Relaxed structures: TiNbO4

Films of TiNbO4 with (100) faces were cut to different thicknesses. Each has the bulk's composition, and bare surfaces. Indices refer to the conventional cell of the ordered crystal (Pmma). The in-plane lattice was held at the bulk's, and all atoms relaxed.

The (100) surface of TiNbO4 (Pmma), 3.9 Å film, spin-polarized, relaxed in r2SCAN:
12
Lattice="6.2511 0 0 0 8.9352 0 0 0 14.9435" pbc="T T F"
O 0 4.955 6.238
O 3.126 8.464 6.334
O 1.581 2.205 6.631
O 4.67 2.205 6.631
Ti 3.126 1.241 6.954
Nb 0 3.154 6.953
Nb 0 5.781 7.99
Ti 3.126 7.694 7.989
O 1.581 6.73 8.313
O 4.67 6.73 8.313
O 3.126 0.471 8.609
O 0 3.98 8.705

The (100) surface of TiNbO4 (Pmma), 3.9 Å film, spin-polarized, relaxed in PBEsol:
12
Lattice="6.1613 0 0 0 8.992 0 0 0 14.9435" pbc="T T F"
O 0 4.978 6.239
O 3.081 8.521 6.335
O 1.56 2.215 6.62
O 4.602 2.215 6.62
Ti 3.081 1.238 6.955
Nb 0 3.184 6.96
Nb 0 5.808 7.984
Ti 3.081 7.754 7.988
O 1.56 6.777 8.324
O 4.602 6.777 8.324
O 3.081 0.471 8.609
O 0 4.014 8.704

The (100) surface of TiNbO4 (Pmma), 5.8 Å film, spin-polarized, relaxed in r2SCAN:
18
Lattice="6.2511 0 0 0 8.9352 0 0 0 16.887" pbc="T T F"
O 1.564 2.306 6.046
O 4.687 2.306 6.046
O 0 4.782 6.685
Ti 3.126 1.615 6.789
Nb 0 2.872 6.901
O 3.126 8.73 7.021
O 0 1.703 8.443
O 3.126 2.349 8.443
Nb 0 5.557 8.443
O 1.598 6.537 8.443
O 4.653 6.537 8.443
Ti 3.126 7.611 8.443
O 3.126 8.73 9.866
Nb 0 2.872 9.986
Ti 3.126 1.615 10.098
O 0 4.782 10.202
O 1.564 2.306 10.841
O 4.687 2.306 10.841

The (100) surface of TiNbO4 (Pmma), 5.8 Å film, spin-polarized, relaxed in PBEsol:
18
Lattice="6.1613 0 0 0 8.992 0 0 0 16.887" pbc="T T F"
O 1.55 2.307 6.035
O 4.612 2.307 6.035
O 0 4.796 6.693
Ti 3.081 1.622 6.803
Nb 0 2.89 6.909
O 3.081 8.799 7.019
O 0 1.718 8.443
O 3.081 2.383 8.443
Nb 0 5.581 8.443
O 1.574 6.595 8.443
O 4.587 6.595 8.443
Ti 3.081 7.679 8.443
O 3.081 8.799 9.868
Nb 0 2.89 9.978
Ti 3.081 1.622 10.084
O 0 4.796 10.194
O 1.55 2.307 10.852
O 4.612 2.307 10.852

The (100) surface of TiNbO4 (Pmma), 7.8 Å film, spin-polarized, relaxed in r2SCAN:
24
Lattice="6.2511 0 0 0 8.9352 0 0 0 18.8305" pbc="T T F"
O 1.599 2.136 6.212
O 4.652 2.136 6.212
O 0 4.954 6.527
O 3.126 8.408 6.451
Ti 3.126 1.206 6.727
Nb 0 2.987 6.662
Nb 0 5.736 8.26
O 1.547 6.758 8.303
O 4.704 6.758 8.303
Ti 3.126 7.788 8.271
O 3.126 0.856 8.521
O 0 3.662 8.546
O 0 5.273 10.284
O 3.126 8.079 10.309
O 1.547 2.177 10.527
O 4.704 2.177 10.527
Ti 3.126 1.148 10.559
Nb 0 3.199 10.57
Ti 3.126 7.729 12.103
Nb 0 5.948 12.168
O 0 3.981 12.304
O 3.126 0.527 12.379
O 1.599 6.799 12.619
O 4.652 6.799 12.619

The (100) surface of TiNbO4 (Pmma), 7.8 Å film, spin-polarized, relaxed in PBEsol:
24
Lattice="6.1613 0 0 0 8.992 0 0 0 18.8305" pbc="T T F"
O 1.57 2.128 6.22
O 4.591 2.128 6.22
O 0 4.954 6.52
O 3.081 8.437 6.484
Ti 3.081 1.191 6.743
Nb 0 3.007 6.699
Nb 0 5.752 8.246
O 1.541 6.798 8.297
O 4.621 6.798 8.297
Ti 3.081 7.834 8.288
O 3.081 0.857 8.54
O 0 3.69 8.555
O 0 5.302 10.275
O 3.081 8.135 10.29
Ti 3.081 1.158 10.542
O 1.541 2.194 10.534
O 4.621 2.194 10.534
Nb 0 3.24 10.585
Nb 0 5.984 12.131
Ti 3.081 7.801 12.088
O 3.081 0.555 12.347
O 0 4.038 12.311
O 1.57 6.864 12.61
O 4.591 6.864 12.61
